Relaxed structures: Cu2GaAl2

Films of Cu2GaAl2 with (11-20) faces were cut to different thicknesses. Each has the bulk's composition, and bare surfaces. The in-plane lattice was held at the bulk's, and all atoms relaxed.

Cu2GaAl2 (P3m1), relaxed in PBEsol (GPAW):
{"group": "P3m1", "cell": {"a": 4.119, "c": 4.994}, "sites": [["Al", "1a", 0, 0, 0.0044], ["Al", "1c", "2/3", "1/3", 0.354], ["Cu", "1b", "1/3", "2/3", 0.1516], ["Cu", "1c", "2/3", "1/3", 0.8471], ["Ga", "1b", "1/3", "2/3", 0.6429]]}

The (11-20) surface of Cu2GaAl2 (P3m1), 4.1 Å film, relaxed in PBEsol (GPAW):
10
Lattice="4.994 0 0 0 7.135 0 0 0 15.0551" pbc="T T F"
Al 0.053 3.575 6.377
Cu 4.282 1.134 6.492
Ga 1.767 1.181 6.5
Cu 0.687 5.995 6.504
Al 3.199 5.954 6.622
Al 3.199 2.386 8.434
Cu 0.687 2.427 8.551
Ga 1.767 4.748 8.555
Cu 4.282 4.701 8.563
Al 0.053 0.007 8.678

The (11-20) surface of Cu2GaAl2 (P3m1), 6.2 Å film, relaxed in PBEsol (GPAW):
15
Lattice="4.994 0 0 0 7.135 0 0 0 17.1103" pbc="T T F"
Al 0.037 3.569 6.306
Ga 1.777 1.206 6.402
Cu 4.284 1.174 6.516
Cu 0.692 5.965 6.484
Al 3.2 5.955 6.522
Al 3.176 2.332 8.555
Cu 0.684 2.446 8.555
Ga 1.794 4.749 8.555
Cu 4.279 4.678 8.555
Al 0.051 7.134 8.555
Cu 4.284 1.174 10.594
Cu 0.692 5.965 10.626
Al 3.2 5.955 10.588
Ga 1.777 1.206 10.708
Al 0.037 3.569 10.804

The (11-20) surface of Cu2GaAl2 (P3m1), 8.2 Å film, relaxed in PBEsol (GPAW):
20
Lattice="4.994 0 0 0 7.135 0 0 0 19.1654" pbc="T T F"
Ga 1.764 1.199 6.327
Al 0.056 3.576 6.302
Cu 4.277 1.179 6.485
Al 3.218 5.944 6.468
Cu 0.708 5.963 6.459
Al 3.184 2.344 8.481
Ga 1.789 4.776 8.516
Al 0.014 7.132 8.505
Cu 0.7 2.425 8.559
Cu 4.265 4.705 8.579
Cu 4.265 1.138 10.586
Ga 1.789 1.208 10.65
Cu 0.7 5.993 10.606
Al 0.014 3.564 10.66
Al 3.184 5.911 10.685
Cu 0.708 2.395 12.706
Al 3.218 2.377 12.698
Cu 4.277 4.747 12.681
Ga 1.764 4.766 12.838
Al 0.056 0.009 12.864
